Relaxed structures: SrCl2

Hydrostatic pressure was applied to SrCl2. The atoms and the lattice relaxed at each pressure.

SrCl2 (Fm-3m), relaxed in PBE (GPAW):
{"group": "Fm-3m", "cell": {"a": 7.03}, "sites": [["Cl", "8c", 0.25, 0.25, 0.25], ["Sr", "4a", 0, 0, 0]]}

SrCl2 (Fm-3m), relaxed in revPBE+D3 (SIESTA):
{"group": "Fm-3m", "cell": {"a": 7.084}, "sites": [["Cl", "8c", 0.25, 0.25, 0.25], ["Sr", "4a", 0, 0, 0]]}

SrCl2 (Fm-3m), at 1.5 GPa, relaxed in PBEsol (VASP):
{"group": "Fm-3m", "cell": {"a": 6.831}, "sites": [["Cl", "8c", 0.25, 0.25, 0.25], ["Sr", "4a", 0, 0, 0]]}

SrCl2 (Fm-3m), at 1.5 GPa, relaxed in PBE (GPAW):
{"group": "Fm-3m", "cell": {"a": 6.939}, "sites": [["Cl", "8c", 0.25, 0.25, 0.25], ["Sr", "4a", 0, 0, 0]]}

SrCl2 (Fm-3m), at 1.5 GPa, relaxed in revPBE+D3 (SIESTA):
{"group": "Fm-3m", "cell": {"a": 6.992}, "sites": [["Cl", "8c", 0.25, 0.25, 0.25], ["Sr", "4a", 0, 0, 0]]}

SrCl2 (Fm-3m), at 3 GPa, relaxed in PBEsol (VASP):
{"group": "Fm-3m", "cell": {"a": 6.761}, "sites": [["Cl", "8c", 0.25, 0.25, 0.25], ["Sr", "4a", 0, 0, 0]]}

SrCl2 (Fm-3m), at 3 GPa, relaxed in PBE (GPAW):
{"group": "Fm-3m", "cell": {"a": 6.861}, "sites": [["Cl", "8c", 0.25, 0.25, 0.25], ["Sr", "4a", 0, 0, 0]]}

SrCl2 (Fm-3m), at 3 GPa, relaxed in revPBE+D3 (SIESTA):
{"group": "Fm-3m", "cell": {"a": 6.911}, "sites": [["Cl", "8c", 0.25, 0.25, 0.25], ["Sr", "4a", 0, 0, 0]]}

SrCl2 (Fm-3m), at 4.5 GPa, relaxed in PBEsol (VASP):
{"group": "Fm-3m", "cell": {"a": 6.699}, "sites": [["Cl", "8c", 0.25, 0.25, 0.25], ["Sr", "4a", 0, 0, 0]]}

SrCl2 (Fm-3m), at 4.5 GPa, relaxed in PBE (GPAW):
{"group": "Fm-3m", "cell": {"a": 6.793}, "sites": [["Cl", "8c", 0.25, 0.25, 0.25], ["Sr", "4a", 0, 0, 0]]}

SrCl2 (Fm-3m), at 4.5 GPa, relaxed in revPBE+D3 (SIESTA):
{"group": "Fm-3m", "cell": {"a": 6.843}, "sites": [["Cl", "8c", 0.25, 0.25, 0.25], ["Sr", "4a", 0, 0, 0]]}
